Relaxed structures: Ta2WFe

In Ta2WFe, the spins of the Fe atoms were started parallel, alternating in sign from one plane of Fe to the next, or absent. The atoms, the lattice and the sizes of the moments relaxed in each state.

Ta2WFe (P4/mmm), spins ferromagnetic, relaxed in PBEsol (VASP):
{"group": "P4/mmm", "cell": {"a": 3.144, "c": 6.193}, "sites": [["Fe", "1d", 0.5, 0.5, 0.5], ["Ta", "2g", 0, 0, 0.2591], ["W", "1c", 0.5, 0.5, 0]]}

Ta2WFe (P4/mmm), spins ferromagnetic, relaxed in LDA (our DFT code):
{"group": "P4/mmm", "cell": {"a": 3.115, "c": 6.142}, "sites": [["Fe", "1d", 0.5, 0.5, 0.5], ["Ta", "2g", 0, 0, 0.2592], ["W", "1c", 0.5, 0.5, 0]]}

Ta2WFe (P4/mmm), spins alternating (001) planes, relaxed in PBEsol (VASP):
{"group": "P4/mmm", "cell": {"a": 3.141, "c": 6.196}, "sites": [["Fe", "1d", 0.5, 0.5, 0.5], ["Ta", "2g", 0, 0, 0.2589], ["W", "1c", 0.5, 0.5, 0]]}

Ta2WFe (P4/mmm), spins alternating (001) planes, relaxed in LDA (our DFT code):
{"group": "P4/mmm", "cell": {"a": 3.113, "c": 6.144}, "sites": [["Fe", "1d", 0.5, 0.5, 0.5], ["Ta", "2g", 0, 0, 0.259], ["W", "1c", 0.5, 0.5, 0]]}

Ta2WFe (started in P4/mmm), spins alternating (100) planes, relaxed in PBEsol (VASP):
{"group": "Pmmm", "cell": {"a": 3.136, "b": 3.139, "c": 6.204}, "sites": [["Fe", "1h", 0.5, 0.5, 0.5], ["Ta", "2q", 0, 0, 0.2588], ["W", "1f", 0.5, 0.5, 0]]}

Ta2WFe (P4/mmm), spins alternating (110) planes, relaxed in PBEsol (VASP):
{"group": "P4/mmm", "cell": {"a": 3.134, "c": 6.207}, "sites": [["Fe", "1d", 0.5, 0.5, 0.5], ["Ta", "2g", 0, 0, 0.2592], ["W", "1c", 0.5, 0.5, 0]]}

Ta2WFe (P4/mmm), no spin, relaxed in PBEsol (VASP):
{"group": "P4/mmm", "cell": {"a": 3.135, "c": 6.204}, "sites": [["Fe", "1d", 0.5, 0.5, 0.5], ["Ta", "2g", 0, 0, 0.259], ["W", "1c", 0.5, 0.5, 0]]}

Ta2WFe (P4/mmm), no spin, relaxed in LDA (our DFT code):
{"group": "P4/mmm", "cell": {"a": 3.111, "c": 6.146}, "sites": [["Fe", "1d", 0.5, 0.5, 0.5], ["Ta", "2g", 0, 0, 0.2592], ["W", "1c", 0.5, 0.5, 0]]}
